Relaxed structures: AgSeF5

In AgSeF5, one F atom in 20 (site 5 of 5) was replaced by O, Cl or Br. All runs used one cell of 28 atoms, in which the atoms and the lattice relaxed.

AgSeF5 (Cc), relaxed in r2SCAN:
{"group": "Cc", "cell": {"a": 7.793, "b": 6.174, "c": 8.666, "beta": 104.79}, "sites": [["Ag", "4a", 0.0031, 0.0409, 0.0245], ["F", "4a", 0.0645, 0.166, 0.3026], ["F", "4a", 0.1896, 0.4502, 0.9429], ["F", "4a", 0.2856, 0.1335, 0.6443], ["F", "4a", 0.4, 0.084, 0.9248], ["F", "4a", 0.4124, 0.2416, 0.269], ["Se", "4a", 0.001, 0.4642, 0.2731]]}

AgSeF5 (Cc), relaxed in HSE06:
{"group": "Cc", "cell": {"a": 8.599, "b": 6.915, "c": 8.841, "beta": 110.23}, "sites": [["Ag", "4a", 0.4971, 0.4788, 0.5011], ["F", "4a", 0.0228, 0.1747, 0.2694], ["F", "4a", 0.1979, 0.4777, 0.4331], ["F", "4a", 0.2713, 0.0893, 0.6553], ["F", "4a", 0.4311, 0.1112, 0.9355], ["F", "4a", 0.4445, 0.1963, 0.3115], ["Se", "4a", 0.4914, 0.0525, 0.7753]]}

AgSeF5 (Cc), relaxed in r2SCAN0:
{"group": "Cc", "cell": {"a": 7.794, "b": 6.199, "c": 8.695, "beta": 104.75}, "sites": [["Ag", "4a", 0.002, 0.036, 0.0242], ["F", "4a", 0.0602, 0.1721, 0.3007], ["F", "4a", 0.1875, 0.4562, 0.9412], ["F", "4a", 0.2879, 0.1246, 0.6465], ["F", "4a", 0.4011, 0.0828, 0.9216], ["F", "4a", 0.416, 0.2379, 0.2737], ["Se", "4a", 0.0014, 0.4655, 0.2731]]}

O substituting for F (site 5 of 5) in AgSeF5 (Cc), 1 in 20, spin-polarized, relaxed in PBEsol:
28
Lattice="0.0436 6.6605 -0.0453 8.4467 0.055 0.0774 -1.419 -3.2854 -7.8697" pbc="T T T"
Ag 2.648 0.321 -7.715
F 3.282 -2.301 -7.563
F 5.241 0.145 -7.482
F -0.876 0.709 -7.39
F 0.884 -2.905 -7.27
F 2.866 2.106 -6.486
F 6.932 -1.354 -6.242
Se 6.395 0.387 -6.064
F 6.142 2.322 -6.089
Se 2.371 4.107 -6.133
O 2.027 -0.838 -6.029
F 4.023 4.289 -5.225
F -0.62 0.624 -4.978
Ag 1.409 -0.192 -4.077
Ag 5.594 3.227 -3.922
F 1.813 2.625 -3.616
F 5.894 -0.894 -3.452
F -0.526 3.205 -3.327
F 3.628 -0.072 -3.102
F 5.668 1.343 -2.421
F 1.326 4.672 -2.324
F 0.668 0.922 -2.245
Se 0.892 2.91 -2.17
Se 5.101 -0.339 -1.997
F 4.734 4.367 -1.853
F 2.522 2.62 -1.293
F 6.799 6.007 -1.238
Ag 0.149 0.023 -0.078
